Cu2Ni2AsP (P4mm)

Cu2Ni2AsP was built from Rh2Ni2AsP (P4mm) by replacing Rh by Cu.

Method
r2SCAN: meta-GGA DFT (our DFT code), gave the structure
PBEsol: plane-wave DFT (our DFT code), relaxed for itself

Computing times, on virtual CPUs of a shared AMD EPYC server
Method | k-points | One run
r2SCAN (our DFT code) | 12×12×7 | 1.8 min on 1 CPU
PBEsol (our DFT code) | 12×12×7 | 64 s on 1 CPU
r2SCAN (our DFT code, second run) | 12×12×7 | 2.2 min on 1 CPU
MS-PBEl (VASP) | 12×12×7 | not given
HSE06 (our DFT code) | 10×10×6 | 70 s on 6 CPUs
PBEsol+DMFT (w2dynamics) | 14×14×8 | not given
One run is the wall time to compute the 6-atom cell from scratch, at fixed geometry with those k-points, plus any analysis of its bands, orbitals and charges, which differs between methods. DMFT's k-points and times are for primitive cells, which can have fewer atoms, and one run covers its bands and all the iterations of its loop.

The properties listed below are for a state with no moment on Ni. The formation energy's elemental references include orthorhombic P. The plasma energy is the unscreened one, from the bands' slopes on the Fermi surface, which was sampled on a fine grid of its own, and not on the k-mesh. It is not the plasmon's energy, which is shifted by transitions between bands. Among metals that have been measured, Drude fits to optical data mostly come within 10% of such values for simple and noble metals. They are up to about 40% lower for transition metals and their compounds, and lower still for strongly correlated ones. The mean over directions is a root mean square. The product ρλ of resistivity and mean free path follows from the Fermi surface alone, which was sampled on a fine grid of its own, and not on the k-mesh. It assumes one mean free path λ for all electrons, and gives neither ρ nor λ by itself. The smaller it is, the less resistivity a thin film's or wire's surfaces add. As a guide to real films it is rough: among metals that have been measured, fits to resistivity against thickness match it for some, and are larger for most, at times tenfold. The mean over directions is a harmonic one.

Properties
Method | Formation energy (eV/atom) | Volume per atom (Å³) | Drude plasma energy (mean over directions), in eV | Resistivity times mean free path, ρλ (mean over directions), in 10⁻¹⁶ Ω m²
r2SCAN | −0.194 | 12.65 | 5.60 | 8.11
PBEsol | −0.224 | 12.41 | 5.51 | 8.01

It has no band gap in r2SCAN. It has none in HSE06 either. Dynamical mean-field theory (PBEsol+DMFT in w2dynamics; U = 8.5 eV and J = 0.93 eV on Ni d; a static U of 2 eV on As p and 2 eV on P p) describes the paramagnet at 600 K. Such results depend on U and J, and some true Mott insulators stay metals. The paramagnet is a Fermi liquid. It has a mass enhancement of 1.2 and no large unscreened d moment.

Stability
At 0 K, PBEsol finds an imaginary vibration in a supercell of 192 atoms, which may only come from too few k-points.

Structure
The crystal is tetragonal (P4mm). Its primitive cell in POSCAR format:
Cu2Ni2AsP
1.0
3.6732 0 0
0 3.6732 0
0 0 5.626
P Ni As Cu
1 2 1 2
Direct
0.5 0.5 0.2413
0.5 0 0.9988
0 0.5 0.9988
0 0 0.7249
0 0 0.3067
0.5 0.5 0.6525